Relaxed structures: TaW3

In TaW3, every Ta atom was replaced by Ti or Mo. Each began in the structure of TaW3, and the atoms and the lattice relaxed within its symmetry.

TaW3 (Ama2), relaxed in PBE+SOC (VASP):
{"group": "Ama2", "cell": {"a": 5.106, "b": 7.241, "c": 7.242}, "sites": [["Ta", "4b", 0.25, 0.1243, 0.1264], ["W", "4a", 0, 0, 0.4968], ["W", "4b", 0.25, 0.245, 0.7499], ["W", "4b", 0.25, 0.3731, 0.3769]]}

TaW3 (Ama2), relaxed in optB88-vdW (CP2K):
{"group": "Ama2", "cell": {"a": 5.123, "b": 7.249, "c": 7.249}, "sites": [["Ta", "4b", 0.25, 0.1244, 0.1265], ["W", "4a", 0, 0, 0.4966], ["W", "4b", 0.25, 0.2451, 0.7498], ["W", "4b", 0.25, 0.3733, 0.377]]}

TiW3 (Ama2), relaxed in PBE+SOC (VASP):
{"group": "Ama2", "cell": {"a": 5.093, "b": 7.136, "c": 7.129}, "sites": [["Ti", "4b", 0.25, 0.1239, 0.125], ["W", "4a", 0, 0, 0.4985], ["W", "4b", 0.25, 0.2474, 0.7507], ["W", "4b", 0.25, 0.372, 0.3758]]}

TiW3 (Ama2), relaxed in optB88-vdW (CP2K):
{"group": "Ama2", "cell": {"a": 5.107, "b": 7.152, "c": 7.141}, "sites": [["Ti", "4b", 0.25, 0.1237, 0.1252], ["W", "4a", 0, 0, 0.4981], ["W", "4b", 0.25, 0.2474, 0.7507], ["W", "4b", 0.25, 0.372, 0.376]]}

MoW3 (Ama2), relaxed in PBE+SOC (VASP):
{"group": "Ama2", "cell": {"a": 5.07, "b": 7.143, "c": 7.145}, "sites": [["Mo", "4b", 0.25, 0.1254, 0.1246], ["W", "4a", 0, 0, 0.5009], ["W", "4b", 0.25, 0.2505, 0.75], ["W", "4b", 0.25, 0.3753, 0.3744]]}

MoW3 (Ama2), relaxed in optB88-vdW (CP2K):
{"group": "Ama2", "cell": {"a": 5.089, "b": 7.168, "c": 7.169}, "sites": [["Mo", "4b", 0.25, 0.1255, 0.1246], ["W", "4a", 0, 0, 0.501], ["W", "4b", 0.25, 0.2503, 0.75], ["W", "4b", 0.25, 0.3753, 0.3744]]}
